LaTlInYSe4 (P2/m)

LaTlInYSe4 was modelled from LaIn2BiSe4 (P2/m) by replacing 50% of the In by Tl in an ordered pattern, then replacing Bi by Y.

Method
r2SCAN: meta-GGA DFT (VASP), gave the structure
HSE06: hybrid DFT (VASP), at the r2SCAN geometry
PBEsol: plane-wave DFT (VASP), relaxed for itself

Computing times, on virtual CPUs of a shared Intel Xeon server
Method | k-points | One run
r2SCAN (VASP) | 5×8×5 | 7.6 min on 2 CPUs
PBEsol (VASP) | 5×8×5 | 3.8 min on 2 CPUs
SCAN (VASP) | 5×8×5 | 9.2 min on 2 CPUs
TM (VASP) | 5×8×5 | 17 min on 8 CPUs
HSE06 (VASP) | 6×8×6 | 52 min on 16 CPUs
One run is the wall time to compute the 8-atom cell from scratch, at fixed geometry with those k-points, plus any analysis of its bands, orbitals and charges, which differs between methods. HSE06 (VASP) takes its exact exchange from every second k-point along each axis.

Spin-orbit coupling is left out of the properties listed below, though the crystal holds Tl.

Structure
The crystal is monoclinic (P2/m). Its primitive cell in extended XYZ format, in Å:
8
Lattice="-2.3464 7.0295 0 0 0 4.2713 8.0723 0.109 0" pbc="T T T"
Se 5.748 2.026 0
Se -0.022 5.113 0
Se 1.133 1.781 2.136
Se 4.593 5.357 2.136
Tl 4.036 0.055 2.136
In 2.863 3.569 0
La 0 0 0
Y -1.173 3.515 2.136

La has 6 Se at 3.00 to 3.01 Å; Y has 6 Se at 2.89 to 2.91 Å; Tl has 6 Se at 3.37 to 3.38 Å.

Properties
Property | r2SCAN | HSE06 | PBEsol
Band gap (eV) | 1.23 | 1.47 | 0.62
Formation energy (eV/atom) | −1.589 | n/a | −1.337
Volume per atom (Å³) | 30.43 | n/a | 28.93
Harmonic-mean electron mass (m_e) | 0.778 | n/a | 0.654
Harmonic-mean hole mass (m_e) | 0.30 | n/a | 0.25

In r2SCAN the gap is indirect; the valence edge is mainly Se p and In s; the conduction edge is mainly Y d and La d.

Stability
At 0 K, the machine-learned potential PET-MAD-S 1.6 finds no imaginary vibration in a supercell of 16 atoms.